Relaxed structures: ScRhPtZn

In ScRhPtZn, a fraction x of the Rh atoms was replaced by Ir. Every composition used one cell of 16 atoms with 4 of these sites, and the atoms and the lattice relaxed.

ScRhPtZn (F-43m), relaxed in r2SCAN (VASP):
{"group": "F-43m", "cell": {"a": 6.25}, "sites": [["Pt", "4d", 0.25, 0.25, 0.75], ["Rh", "4c", 0.25, 0.25, 0.25], ["Sc", "4a", 0, 0, 0], ["Zn", "4b", 0, 0, 0.5]]}

ScRhPtZn (F-43m), relaxed in PBEsol (Quantum ESPRESSO):
{"group": "F-43m", "cell": {"a": 6.195}, "sites": [["Pt", "4d", 0.25, 0.25, 0.75], ["Rh", "4c", 0.25, 0.25, 0.25], ["Sc", "4a", 0, 0, 0], ["Zn", "4b", 0, 0, 0.5]]}

Sc4IrRh3Pt4Zn4 (P-43m), relaxed in PBEsol (Quantum ESPRESSO):
{"group": "P-43m", "cell": {"a": 6.199}, "sites": [["Ir", "1b", 0.5, 0.5, 0.5], ["Pt", "1a", 0, 0, 0], ["Pt", "3c", 0, 0.5, 0.5], ["Rh", "3d", 0, 0, 0.5], ["Sc", "4e", 0.2492, 0.2492, 0.2492], ["Zn", "4e", 0.25, 0.25, 0.75]]}

Sc2IrRhPt2Zn2 (P-4m2), relaxed in r2SCAN (VASP):
{"group": "P-4m2", "cell": {"a": 4.453, "c": 6.18}, "sites": [["Ir", "1c", 0.5, 0.5, 0.5], ["Pt", "1b", 0.5, 0.5, 0], ["Pt", "1d", 0, 0, 0.5], ["Rh", "1a", 0, 0, 0], ["Sc", "2g", 0, 0.5, 0.2487], ["Zn", "2g", 0, 0.5, 0.7491]]}

Sc2IrRhPt2Zn2 (P-4m2), relaxed in PBEsol (Quantum ESPRESSO):
{"group": "P-4m2", "cell": {"a": 4.412, "c": 6.131}, "sites": [["Ir", "1c", 0.5, 0.5, 0.5], ["Pt", "1b", 0.5, 0.5, 0], ["Pt", "1d", 0, 0, 0.5], ["Rh", "1a", 0, 0, 0], ["Sc", "2g", 0, 0.5, 0.2485], ["Zn", "2g", 0, 0.5, 0.7496]]}

Sc4Ir3RhPt4Zn4 (P-43m), relaxed in PBEsol (Quantum ESPRESSO):
{"group": "P-43m", "cell": {"a": 6.206}, "sites": [["Ir", "3d", 0, 0, 0.5], ["Pt", "1a", 0, 0, 0], ["Pt", "3c", 0, 0.5, 0.5], ["Rh", "1b", 0.5, 0.5, 0.5], ["Sc", "4e", 0.2507, 0.2507, 0.2507], ["Zn", "4e", 0.2497, 0.2497, 0.7503]]}

ScIrPtZn (F-43m), relaxed in PBEsol (Quantum ESPRESSO):
{"group": "F-43m", "cell": {"a": 6.211}, "sites": [["Ir", "4c", 0.25, 0.25, 0.25], ["Pt", "4d", 0.25, 0.25, 0.75], ["Sc", "4a", 0, 0, 0], ["Zn", "4b", 0, 0, 0.5]]}
